Relaxed structures: Mo2IrRh

In Mo2IrRh, every Ir atom was replaced by Al, Cu or Pt. Each began in the structure of Mo2IrRh, and the atoms and the lattice relaxed within its symmetry.

Mo2IrRh (P4/mmm), relaxed in PBEsol (our DFT code):
{"group": "P4/mmm", "cell": {"a": 3.857, "c": 3.87}, "sites": [["Ir", "1c", 0.5, 0.5, 0], ["Mo", "2e", 0, 0.5, 0.5], ["Rh", "1a", 0, 0, 0]]}

Mo2IrRh (P4/mmm), relaxed in optB88-vdW (VASP):
{"group": "P4/mmm", "cell": {"a": 3.901, "c": 3.914}, "sites": [["Ir", "1c", 0.5, 0.5, 0], ["Mo", "2e", 0, 0.5, 0.5], ["Rh", "1a", 0, 0, 0]]}

Mo2IrRh (P4/mmm), relaxed in BEEF-vdW (VASP):
{"group": "P4/mmm", "cell": {"a": 3.909, "c": 3.923}, "sites": [["Ir", "1c", 0.5, 0.5, 0], ["Mo", "2e", 0, 0.5, 0.5], ["Rh", "1a", 0, 0, 0]]}

Mo2IrRh (P4/mmm), relaxed in LDA (SIESTA):
{"group": "P4/mmm", "cell": {"a": 3.841, "c": 3.85}, "sites": [["Ir", "1c", 0.5, 0.5, 0], ["Mo", "2e", 0, 0.5, 0.5], ["Rh", "1a", 0, 0, 0]]}

Mo2AlRh (P4/mmm), unstable to distortion according to a learned potential, relaxed in optB88-vdW (VASP):
{"group": "P4/mmm", "cell": {"a": 3.658, "c": 4.473}, "sites": [["Al", "1c", 0.5, 0.5, 0], ["Mo", "2e", 0, 0.5, 0.5], ["Rh", "1a", 0, 0, 0]]}

Mo2AlRh (P4/mmm), unstable to distortion according to a learned potential, relaxed in BEEF-vdW (VASP):
{"group": "P4/mmm", "cell": {"a": 3.674, "c": 4.471}, "sites": [["Al", "1c", 0.5, 0.5, 0], ["Mo", "2e", 0, 0.5, 0.5], ["Rh", "1a", 0, 0, 0]]}

Mo2AlRh (P4/mmm), unstable to distortion according to a learned potential, relaxed in LDA (SIESTA):
{"group": "P4/mmm", "cell": {"a": 3.613, "c": 4.391}, "sites": [["Al", "1c", 0.5, 0.5, 0], ["Mo", "2e", 0, 0.5, 0.5], ["Rh", "1a", 0, 0, 0]]}

Mo2CuRh (P4/mmm), relaxed in optB88-vdW (VASP):
{"group": "P4/mmm", "cell": {"a": 3.784, "c": 3.999}, "sites": [["Cu", "1c", 0.5, 0.5, 0], ["Mo", "2e", 0, 0.5, 0.5], ["Rh", "1a", 0, 0, 0]]}

Mo2CuRh (P4/mmm), relaxed in BEEF-vdW (VASP):
{"group": "P4/mmm", "cell": {"a": 3.797, "c": 4.022}, "sites": [["Cu", "1c", 0.5, 0.5, 0], ["Mo", "2e", 0, 0.5, 0.5], ["Rh", "1a", 0, 0, 0]]}

Mo2CuRh (P4/mmm), relaxed in LDA (SIESTA):
{"group": "P4/mmm", "cell": {"a": 3.723, "c": 3.917}, "sites": [["Cu", "1c", 0.5, 0.5, 0], ["Mo", "2e", 0, 0.5, 0.5], ["Rh", "1a", 0, 0, 0]]}

Mo2PtRh (P4/mmm), relaxed in optB88-vdW (VASP):
{"group": "P4/mmm", "cell": {"a": 3.86, "c": 4.047}, "sites": [["Mo", "2e", 0, 0.5, 0.5], ["Pt", "1c", 0.5, 0.5, 0], ["Rh", "1a", 0, 0, 0]]}

Mo2PtRh (P4/mmm), relaxed in BEEF-vdW (VASP):
{"group": "P4/mmm", "cell": {"a": 3.872, "c": 4.059}, "sites": [["Mo", "2e", 0, 0.5, 0.5], ["Pt", "1c", 0.5, 0.5, 0], ["Rh", "1a", 0, 0, 0]]}

Mo2PtRh (P4/mmm), relaxed in LDA (SIESTA):
{"group": "P4/mmm", "cell": {"a": 3.799, "c": 3.979}, "sites": [["Mo", "2e", 0, 0.5, 0.5], ["Pt", "1c", 0.5, 0.5, 0], ["Rh", "1a", 0, 0, 0]]}

Mo2CuRh (P4/mmm), held on the lattice of Mo2IrRh, relaxed in r2SCAN (our DFT code):
{"group": "P4/mmm", "cell": {"a": 3.877, "c": 3.889}, "sites": [["Cu", "1c", 0.5, 0.5, 0], ["Mo", "2e", 0, 0.5, 0.5], ["Rh", "1a", 0, 0, 0]]}

Mo2CuRh (P4/mmm), held on the lattice of Mo2IrRh, relaxed in PBEsol (our DFT code):
{"group": "P4/mmm", "cell": {"a": 3.857, "c": 3.87}, "sites": [["Cu", "1c", 0.5, 0.5, 0], ["Mo", "2e", 0, 0.5, 0.5], ["Rh", "1a", 0, 0, 0]]}

Mo2CuRh (P4/mmm), held on the lattice of Mo2IrRh, relaxed in optB88-vdW (VASP):
{"group": "P4/mmm", "cell": {"a": 3.901, "c": 3.914}, "sites": [["Cu", "1c", 0.5, 0.5, 0], ["Mo", "2e", 0, 0.5, 0.5], ["Rh", "1a", 0, 0, 0]]}

Mo2CuRh (P4/mmm), held on the lattice of Mo2IrRh, relaxed in BEEF-vdW (VASP):
{"group": "P4/mmm", "cell": {"a": 3.909, "c": 3.923}, "sites": [["Cu", "1c", 0.5, 0.5, 0], ["Mo", "2e", 0, 0.5, 0.5], ["Rh", "1a", 0, 0, 0]]}

Mo2CuRh (P4/mmm), held on the lattice of Mo2IrRh, relaxed in LDA (SIESTA):
{"group": "P4/mmm", "cell": {"a": 3.841, "c": 3.85}, "sites": [["Cu", "1c", 0.5, 0.5, 0], ["Mo", "2e", 0, 0.5, 0.5], ["Rh", "1a", 0, 0, 0]]}
